Relaxed structures: C2H8MnN2O4Te2

In C2H8MnN2O4Te2 at 8 GPa, every Mn atom was replaced by Ca, Zn or Cd. Each began in the structure of C2H8MnN2O4Te2, and the atoms and the lattice relaxed at 8 GPa within its symmetry.

C2H8CdN2O4Te2 (P21/c), at 8 GPa, relaxed in r2SCAN+rVV10:
{"group": "P2_1/c", "cell": {"a": 6.784, "b": 10.621, "c": 6.278, "beta": 117.08}, "sites": [["C", "4e", 0.3358, 0.739, 0.666], ["Cd", "2a", 0, 0, 0], ["H", "4e", 0.0647, 0.213, 0.2967], ["H", "4e", 0.0741, 0.1174, 0.6], ["H", "4e", 0.2552, 0.1169, 0.4045], ["H", "4e", 0.2618, 0.1316, 0.8651], ["N", "4e", 0.2674, 0.6364, 0.6305], ["O", "4e", 0.0942, 0.1232, 0.3482], ["O", "4e", 0.1006, 0.1375, 0.7655], ["Te", "4e", 0.4592, 0.5885, 0.2289]]}

C2H8CdN2O4Te2 (P21/c), at 8 GPa, relaxed in rVV10:
{"group": "P2_1/c", "cell": {"a": 6.845, "b": 10.738, "c": 6.308, "beta": 117.13}, "sites": [["C", "4e", 0.3348, 0.7384, 0.6652], ["Cd", "2a", 0, 0, 0], ["H", "4e", 0.0687, 0.2135, 0.2991], ["H", "4e", 0.0805, 0.1179, 0.6026], ["H", "4e", 0.26, 0.1175, 0.4041], ["H", "4e", 0.2654, 0.132, 0.8718], ["N", "4e", 0.2702, 0.6354, 0.6321], ["O", "4e", 0.099, 0.1237, 0.3509], ["O", "4e", 0.1039, 0.1381, 0.7681], ["Te", "4e", 0.456, 0.5881, 0.2272]]}
